Ru3Ni3Ge2Si (P-62m)

Ru3Ni3Ge2Si was derived from Pd3Ni3Ge2Si (P-62m) by replacing Pd by Ru.

Structure relaxed by r2SCAN in our DFT code. Also run on that structure: the hybrid HSE06 (our DFT code) and the hybrid HISS+SOC (our DFT code). Relaxed separately: PBEsol (our DFT code).

Computing times, on virtual CPUs of a shared AMD EPYC server
Method | k-points | One run
r2SCAN (our DFT code) | 6×6×9 | 66 s on 1 CPU
PBEsol (our DFT code) | 6×6×9 | 38 s on 1 CPU
SCAN (GPAW) | 6×6×9 | not given
HSE06 (our DFT code) | 6×6×9 | 71 s on 6 CPUs
HISS+SOC (our DFT code) | 6×6×9 | 5.2 min on 16 CPUs
PBEsol+DMFT (w2dynamics) | 12×10×10 | not given
One run is the wall time to compute the 9-atom cell from scratch, at fixed geometry with those k-points, plus any analysis of its bands, orbitals and charges, which differs between methods. DMFT's k-points and times are for primitive cells, which can have fewer atoms, and one run covers its bands and all the iterations of its loop.

The properties listed below are for a state with no moment on Ni. HSE06 tends to make a metal's bands too wide and its moments too large, so a GGA is often nearer to measurement. HISS+SOC tends to make a metal's bands too wide and its moments too large, so a GGA is often nearer to measurement. HISS is a doubly range-separated hybrid on PBE, with exact exchange only at middle range. The density of states is a broadened average over interpolated bands, and can be 20% or more from the value at the Fermi level itself.

The crystal is hexagonal (P-62m). Its primitive cell in extended XYZ format, in Å:
9
Lattice="5.8731 0 0 -2.9366 5.0863 0 0 0 3.7415" pbc="T T T"
Si 0 0 1.871
Ni 1.412 0 0
Ni 2.231 3.863 0
Ni -0.706 1.223 0
Ge 0 3.391 0
Ge 2.937 1.695 0
Ru 3.435 0 1.871
Ru 1.219 2.111 1.871
Ru -1.718 2.975 1.871

At 0 K, r2SCAN finds no imaginary vibration in a supercell of 144 atoms.

Formation energy (eV/atom): r2SCAN gives −0.320, PBEsol gives −0.369
Volume per atom (Å³): r2SCAN gives 12.42, PBEsol gives 12.31
Bulk modulus (GPa): PBEsol gives 244
Density of states at E_F (states/eV per atom): r2SCAN gives 0.88, HSE06 gives 0.68, PBEsol gives 0.91, HISS+SOC gives 0.61
Shear modulus (GPa): PBEsol gives 97
Debye temperature from elasticity (K): PBEsol gives 454
Highest phonon at Γ (cm⁻¹): PBEsol gives 417

It has no band gap in r2SCAN, and the states at the Fermi level are mainly Ru d and Ni d. It has none in HSE06 or HISS+SOC either. Dynamical mean-field theory (PBEsol+DMFT in w2dynamics; U = 8.5 eV and J = 0.93 eV on Ni d; U = 4.7 eV and J = 0.62 eV on Ru d) describes the paramagnet at 600 K. Such results depend on U and J. The paramagnet is a Fermi liquid. It has a mass enhancement of 1.3 and no large unscreened d moment.